Relaxed structures: MnPd

Biaxial strain was applied to MnPd in the (001) plane. Positive strain is tensile. The atoms and the rest of the lattice relaxed, so that the only stress is the imposed one.

MnPd (P4/mmm), spin-polarized, relaxed in SOGGA (VASP):
{"group": "P4/mmm", "cell": {"a": 2.76, "c": 3.621}, "sites": [["Mn", "1a", 0, 0, 0], ["Pd", "1d", 0.5, 0.5, 0.5]]}

MnPd (P4/mmm), spin-polarized, relaxed in HSE06 (our DFT code):
{"group": "P4/mmm", "cell": {"a": 2.959, "c": 3.538}, "sites": [["Mn", "1a", 0, 0, 0], ["Pd", "1d", 0.5, 0.5, 0.5]]}

MnPd (P4/mmm), -0.5% biaxial strain in the (001) plane, spin-polarized, relaxed in r2SCAN (our DFT code):
{"group": "P4/mmm", "cell": {"a": 2.877, "c": 3.582}, "sites": [["Mn", "1a", 0, 0, 0], ["Pd", "1d", 0.5, 0.5, 0.5]]}

MnPd (P4/mmm), -0.5% biaxial strain in the (001) plane, spin-polarized, relaxed in PBEsol (our DFT code):
{"group": "P4/mmm", "cell": {"a": 2.758, "c": 3.649}, "sites": [["Mn", "1a", 0, 0, 0], ["Pd", "1d", 0.5, 0.5, 0.5]]}

MnPd (P4/mmm), -0.5% biaxial strain in the (001) plane, spin-polarized, relaxed in HSE06 (our DFT code):
{"group": "P4/mmm", "cell": {"a": 2.944, "c": 3.558}, "sites": [["Mn", "1a", 0, 0, 0], ["Pd", "1d", 0.5, 0.5, 0.5]]}

MnPd (P4/mmm), +0.5% biaxial strain in the (001) plane, spin-polarized, relaxed in r2SCAN (our DFT code):
{"group": "P4/mmm", "cell": {"a": 2.906, "c": 3.534}, "sites": [["Mn", "1a", 0, 0, 0], ["Pd", "1d", 0.5, 0.5, 0.5]]}

MnPd (P4/mmm), +0.5% biaxial strain in the (001) plane, spin-polarized, relaxed in PBEsol (our DFT code):
{"group": "P4/mmm", "cell": {"a": 2.785, "c": 3.609}, "sites": [["Mn", "1a", 0, 0, 0], ["Pd", "1d", 0.5, 0.5, 0.5]]}

MnPd (P4/mmm), +0.5% biaxial strain in the (001) plane, spin-polarized, relaxed in HSE06 (our DFT code):
{"group": "P4/mmm", "cell": {"a": 2.973, "c": 3.517}, "sites": [["Mn", "1a", 0, 0, 0], ["Pd", "1d", 0.5, 0.5, 0.5]]}

MnPd (P4/mmm), +1% biaxial strain in the (001) plane, spin-polarized, relaxed in r2SCAN (our DFT code):
{"group": "P4/mmm", "cell": {"a": 2.92, "c": 3.509}, "sites": [["Mn", "1a", 0, 0, 0], ["Pd", "1d", 0.5, 0.5, 0.5]]}

MnPd (P4/mmm), +1% biaxial strain in the (001) plane, spin-polarized, relaxed in PBEsol (our DFT code):
{"group": "P4/mmm", "cell": {"a": 2.799, "c": 3.589}, "sites": [["Mn", "1a", 0, 0, 0], ["Pd", "1d", 0.5, 0.5, 0.5]]}

MnPd (P4/mmm), +1% biaxial strain in the (001) plane, spin-polarized, relaxed in SOGGA (VASP):
{"group": "P4/mmm", "cell": {"a": 2.788, "c": 3.581}, "sites": [["Mn", "1a", 0, 0, 0], ["Pd", "1d", 0.5, 0.5, 0.5]]}

MnPd (P4/mmm), +1% biaxial strain in the (001) plane, spin-polarized, relaxed in HSE06 (our DFT code):
{"group": "P4/mmm", "cell": {"a": 2.988, "c": 3.497}, "sites": [["Mn", "1a", 0, 0, 0], ["Pd", "1d", 0.5, 0.5, 0.5]]}

MnPd (P4/mmm), +1% biaxial strain in the (001) plane, other dimensions held, spin-polarized, relaxed in r2SCAN (our DFT code):
{"group": "P4/mmm", "cell": {"a": 2.92, "c": 3.559}, "sites": [["Mn", "1a", 0, 0, 0], ["Pd", "1d", 0.5, 0.5, 0.5]]}

MnPd (P4/mmm), +1% biaxial strain in the (001) plane, other dimensions held, spin-polarized, relaxed in PBEsol (our DFT code):
{"group": "P4/mmm", "cell": {"a": 2.799, "c": 3.629}, "sites": [["Mn", "1a", 0, 0, 0], ["Pd", "1d", 0.5, 0.5, 0.5]]}

MnPd (P4/mmm), +1% biaxial strain in the (001) plane, other dimensions held, spin-polarized, relaxed in HSE06 (our DFT code):
{"group": "P4/mmm", "cell": {"a": 2.988, "c": 3.538}, "sites": [["Mn", "1a", 0, 0, 0], ["Pd", "1d", 0.5, 0.5, 0.5]]}
